Relaxed structures: Hf2RuPd

In Hf2RuPd, every Hf atom was replaced by Al or Zr. Each began in the structure of Hf2RuPd, and the atoms and the lattice relaxed within its symmetry.

Hf2RuPd (Fm-3m), relaxed in WC (GPAW):
{"group": "Fm-3m", "cell": {"a": 6.509}, "sites": [["Hf", "8c", 0.25, 0.25, 0.25], ["Pd", "4b", 0, 0, 0.5], ["Ru", "4a", 0, 0, 0]]}

Hf2RuPd (Fm-3m), relaxed in r2SCAN-L (VASP):
{"group": "Fm-3m", "cell": {"a": 6.555}, "sites": [["Hf", "8c", 0.25, 0.25, 0.25], ["Pd", "4b", 0, 0, 0.5], ["Ru", "4a", 0, 0, 0]]}

Hf2RuPd (Fm-3m), relaxed in MS2 (GPAW):
{"group": "Fm-3m", "cell": {"a": 6.502}, "sites": [["Hf", "8c", 0.25, 0.25, 0.25], ["Pd", "4b", 0, 0, 0.5], ["Ru", "4a", 0, 0, 0]]}

Hf2RuPd (Fm-3m), relaxed in HSE06 (our DFT code):
{"group": "Fm-3m", "cell": {"a": 6.551}, "sites": [["Hf", "8c", 0.25, 0.25, 0.25], ["Pd", "4b", 0, 0, 0.5], ["Ru", "4a", 0, 0, 0]]}

Hf2RuPd (Fm-3m), relaxed in optB88-vdW (SIESTA):
{"group": "Fm-3m", "cell": {"a": 6.563}, "sites": [["Hf", "8c", 0.25, 0.25, 0.25], ["Pd", "4b", 0, 0, 0.5], ["Ru", "4a", 0, 0, 0]]}

Al2RuPd (Fm-3m), relaxed in WC (GPAW):
{"group": "Fm-3m", "cell": {"a": 6.009}, "sites": [["Al", "8c", 0.25, 0.25, 0.25], ["Pd", "4b", 0, 0, 0.5], ["Ru", "4a", 0, 0, 0]]}

Al2RuPd (Fm-3m), relaxed in r2SCAN-L (VASP):
{"group": "Fm-3m", "cell": {"a": 6.025}, "sites": [["Al", "8c", 0.25, 0.25, 0.25], ["Pd", "4b", 0, 0, 0.5], ["Ru", "4a", 0, 0, 0]]}

Al2RuPd (Fm-3m), relaxed in MS2 (GPAW):
{"group": "Fm-3m", "cell": {"a": 6.007}, "sites": [["Al", "8c", 0.25, 0.25, 0.25], ["Pd", "4b", 0, 0, 0.5], ["Ru", "4a", 0, 0, 0]]}

Al2RuPd (Fm-3m), relaxed in HSE06 (our DFT code):
{"group": "Fm-3m", "cell": {"a": 5.987}, "sites": [["Al", "8c", 0.25, 0.25, 0.25], ["Pd", "4b", 0, 0, 0.5], ["Ru", "4a", 0, 0, 0]]}

Al2RuPd (Fm-3m), relaxed in optB88-vdW (SIESTA):
{"group": "Fm-3m", "cell": {"a": 6.084}, "sites": [["Al", "8c", 0.25, 0.25, 0.25], ["Pd", "4b", 0, 0, 0.5], ["Ru", "4a", 0, 0, 0]]}

Zr2RuPd (Fm-3m), relaxed in PBEsol (VASP):
{"group": "Fm-3m", "cell": {"a": 6.541}, "sites": [["Pd", "4b", 0, 0, 0.5], ["Ru", "4a", 0, 0, 0], ["Zr", "8c", 0.25, 0.25, 0.25]]}

Zr2RuPd (Fm-3m), relaxed in WC (GPAW):
{"group": "Fm-3m", "cell": {"a": 6.547}, "sites": [["Pd", "4b", 0, 0, 0.5], ["Ru", "4a", 0, 0, 0], ["Zr", "8c", 0.25, 0.25, 0.25]]}

Zr2RuPd (Fm-3m), relaxed in r2SCAN-L (VASP):
{"group": "Fm-3m", "cell": {"a": 6.62}, "sites": [["Pd", "4b", 0, 0, 0.5], ["Ru", "4a", 0, 0, 0], ["Zr", "8c", 0.25, 0.25, 0.25]]}

Zr2RuPd (Fm-3m), relaxed in MS2 (GPAW):
{"group": "Fm-3m", "cell": {"a": 6.57}, "sites": [["Pd", "4b", 0, 0, 0.5], ["Ru", "4a", 0, 0, 0], ["Zr", "8c", 0.25, 0.25, 0.25]]}

Zr2RuPd (Fm-3m), relaxed in HSE06 (our DFT code):
{"group": "Fm-3m", "cell": {"a": 6.583}, "sites": [["Pd", "4b", 0, 0, 0.5], ["Ru", "4a", 0, 0, 0], ["Zr", "8c", 0.25, 0.25, 0.25]]}

Zr2RuPd (Fm-3m), relaxed in optB88-vdW (SIESTA):
{"group": "Fm-3m", "cell": {"a": 6.617}, "sites": [["Pd", "4b", 0, 0, 0.5], ["Ru", "4a", 0, 0, 0], ["Zr", "8c", 0.25, 0.25, 0.25]]}

Al2RuPd (Fm-3m), held on the lattice of Hf2RuPd, relaxed in r2SCAN (our DFT code):
{"group": "Fm-3m", "cell": {"a": 6.541}, "sites": [["Al", "8c", 0.25, 0.25, 0.25], ["Pd", "4b", 0, 0, 0.5], ["Ru", "4a", 0, 0, 0]]}

Al2RuPd (Fm-3m), held on the lattice of Hf2RuPd, relaxed in PBEsol (VASP):
{"group": "Fm-3m", "cell": {"a": 6.484}, "sites": [["Al", "8c", 0.25, 0.25, 0.25], ["Pd", "4b", 0, 0, 0.5], ["Ru", "4a", 0, 0, 0]]}

Al2RuPd (Fm-3m), held on the lattice of Hf2RuPd, relaxed in WC (GPAW):
{"group": "Fm-3m", "cell": {"a": 6.509}, "sites": [["Al", "8c", 0.25, 0.25, 0.25], ["Pd", "4b", 0, 0, 0.5], ["Ru", "4a", 0, 0, 0]]}

Al2RuPd (Fm-3m), held on the lattice of Hf2RuPd, relaxed in r2SCAN-L (VASP):
{"group": "Fm-3m", "cell": {"a": 6.555}, "sites": [["Al", "8c", 0.25, 0.25, 0.25], ["Pd", "4b", 0, 0, 0.5], ["Ru", "4a", 0, 0, 0]]}

Al2RuPd (Fm-3m), held on the lattice of Hf2RuPd, relaxed in MS2 (GPAW):
{"group": "Fm-3m", "cell": {"a": 6.502}, "sites": [["Al", "8c", 0.25, 0.25, 0.25], ["Pd", "4b", 0, 0, 0.5], ["Ru", "4a", 0, 0, 0]]}

Al2RuPd (Fm-3m), held on the lattice of Hf2RuPd, relaxed in HSE06 (our DFT code):
{"group": "Fm-3m", "cell": {"a": 6.551}, "sites": [["Al", "8c", 0.25, 0.25, 0.25], ["Pd", "4b", 0, 0, 0.5], ["Ru", "4a", 0, 0, 0]]}

Al2RuPd (Fm-3m), held on the lattice of Hf2RuPd, relaxed in optB88-vdW (SIESTA):
{"group": "Fm-3m", "cell": {"a": 6.563}, "sites": [["Al", "8c", 0.25, 0.25, 0.25], ["Pd", "4b", 0, 0, 0.5], ["Ru", "4a", 0, 0, 0]]}
